Relaxed structures: Ir2SbAsS2

Films of Ir2SbAsS2 with (001) faces were cut to different thicknesses. Each has the bulk's composition, and bare surfaces. The in-plane lattice was held at the bulk's, and all atoms relaxed.

The (001) surface of Ir2SbAsS2 (P21), 5.9 Å film, relaxed in PBEsol (GPAW):
12
Lattice="5.9008 0 0 0 5.9007 0 0 0 17.4174" pbc="T T F"
Sb 5.033 2.192 6.41
S 3.546 5.16 6.745
Ir 2.794 3.055 7.377
Ir 5.7 5.847 7.482
As 2.085 0.74 7.828
S 0.573 3.658 7.896
S 5.039 0.708 9.521
As 3.526 3.69 9.59
Ir 5.812 2.897 9.935
Ir 2.817 0.104 10.04
S 2.065 2.21 10.673
Sb 0.578 5.142 11.007

The (001) surface of Ir2SbAsS2 (P21), 11.8 Å film, relaxed in PBEsol (GPAW):
24
Lattice="5.9008 0 0 0 5.9007 0 0 0 23.3313" pbc="T T F"
Sb 4.996 2.135 6.377
S 3.509 5.139 6.754
Ir 2.768 3.015 7.377
Ir 5.676 5.822 7.47
As 2.086 0.704 7.924
S 0.538 3.611 7.858
S 5.026 0.75 9.433
As 3.485 3.702 9.521
Ir 5.734 2.909 10.058
Ir 2.846 0.092 10.204
S 2.068 2.306 10.824
Sb 0.518 5.22 10.909
Sb 4.948 2.27 12.422
S 3.398 5.257 12.507
Ir 2.62 3.043 13.127
Ir 5.634 5.859 13.273
As 1.982 0.751 13.81
S 0.441 3.7 13.899
As 3.381 3.654 15.407
S 4.928 0.661 15.473
Ir 5.691 2.871 15.861
Ir 2.699 0.065 15.954
S 1.958 2.188 16.577
Sb 0.471 5.085 16.954

The (001) surface of Ir2SbAsS2 (P21), 17.7 Å film, relaxed in PBEsol (GPAW):
36
Lattice="5.9008 0 0 0 5.9007 0 0 0 29.2451" pbc="T T F"
Sb 4.991 2.124 6.38
S 3.507 5.128 6.759
Ir 2.765 3.004 7.384
Ir 5.674 5.812 7.472
As 2.084 0.694 7.928
S 0.536 3.602 7.861
S 5.023 0.74 9.434
As 3.482 3.695 9.524
Ir 5.727 2.898 10.059
Ir 2.841 0.082 10.207
S 2.062 2.294 10.839
Sb 0.517 5.209 10.906
Sb 4.931 2.254 12.412
S 3.377 5.251 12.519
Ir 2.602 3.022 13.132
Ir 5.617 5.852 13.252
As 1.978 0.73 13.856
S 0.424 3.666 13.863
S 4.898 0.715 15.382
As 3.343 3.68 15.389
Ir 5.606 2.902 15.993
Ir 2.72 0.072 16.113
S 1.945 2.301 16.726
Sb 0.391 5.204 16.834
Sb 4.805 2.259 18.339
S 3.259 5.245 18.406
Ir 2.481 3.033 19.038
Ir 5.496 5.848 19.186
As 1.84 0.744 19.721
S 0.299 3.69 19.811
As 3.238 3.644 21.317
S 4.785 0.651 21.384
Ir 5.548 2.862 21.774
Ir 2.557 0.054 21.861
S 1.814 2.178 22.487
Sb 0.33 5.074 22.865
